Relaxed structures: NbSiAs

Films of NbSiAs with (100) faces were cut to different thicknesses. Each has the bulk's composition, and bare surfaces. The in-plane lattice was held at the bulk's, and all atoms relaxed.

NbSiAs (P4/nmm), relaxed in PBE (VASP):
{"group": "P4/nmm", "origin": 2, "cell": {"a": 3.509, "c": 7.955}, "sites": [["As", "2c", 0.25, 0.25, 0.3877], ["Nb", "2c", 0.25, 0.25, 0.7464], ["Si", "2a", 0.25, 0.75, 0]]}

The (100) surface of NbSiAs (P4/nmm), 5.3 Å film, relaxed in PBE (VASP):
9
Lattice="3.5091 0 0 0 7.9545 0 0 0 16.5102" pbc="T T F"
Si 0 0.118 6.52
Nb 1.755 2.033 6.604
As 1.755 4.737 6.578
Si 1.755 0.021 8.255
As 0 3.105 8.255
Nb 0 5.896 8.255
Nb 1.755 2.033 9.906
As 1.755 4.737 9.932
Si 0 0.118 9.991

The (100) surface of NbSiAs (P4/nmm), 7.0 Å film, relaxed in PBE (VASP):
12
Lattice="3.5091 0 0 0 7.9545 0 0 0 18.2653" pbc="T T F"
Si 0 0.083 6.521
Nb 1.755 2.016 6.636
As 1.755 4.719 6.583
As 0 3.143 8.213
Nb 0 5.911 8.245
Si 1.755 7.951 8.227
Si 0 0.004 10.038
Nb 1.755 2.044 10.021
As 1.755 4.811 10.052
Nb 0 5.939 11.63
As 0 3.236 11.682
Si 1.755 7.871 11.744

The (100) surface of NbSiAs (P4/nmm), 8.8 Å film, relaxed in PBE (VASP):
15
Lattice="3.5091 0 0 0 7.9545 0 0 0 20.0204" pbc="T T F"
Si 0 0.082 6.506
Nb 1.755 2.022 6.638
As 1.755 4.734 6.594
Si 1.755 0.015 8.218
As 0 3.126 8.214
Nb 0 5.919 8.262
Si 0 0.028 10.01
Nb 1.755 2.029 10.01
As 1.755 4.855 10.01
Si 1.755 0.015 11.802
As 0 3.126 11.807
Nb 0 5.919 11.759
Nb 1.755 2.022 13.382
As 1.755 4.734 13.426
Si 0 0.082 13.514

The (100) surface of NbSiAs (P4/nmm), 10.5 Å film, relaxed in PBE (VASP):
18
Lattice="3.5091 0 0 0 7.9545 0 0 0 21.7755" pbc="T T F"
Si 0 0.08 6.514
As 1.755 4.718 6.61
Nb 1.755 2.007 6.659
As 0 3.126 8.228
Si 1.755 7.944 8.217
Nb 0 5.909 8.271
Si 0 0.006 10.004
Nb 1.755 2.012 10.02
As 1.755 4.843 10.02
As 0 3.111 11.756
Nb 0 5.942 11.756
Si 1.755 7.949 11.772
Nb 1.755 2.046 13.505
As 1.755 4.828 13.547
Si 0 0.01 13.558
Nb 0 5.947 15.116
As 0 3.236 15.165
Si 1.755 7.875 15.262
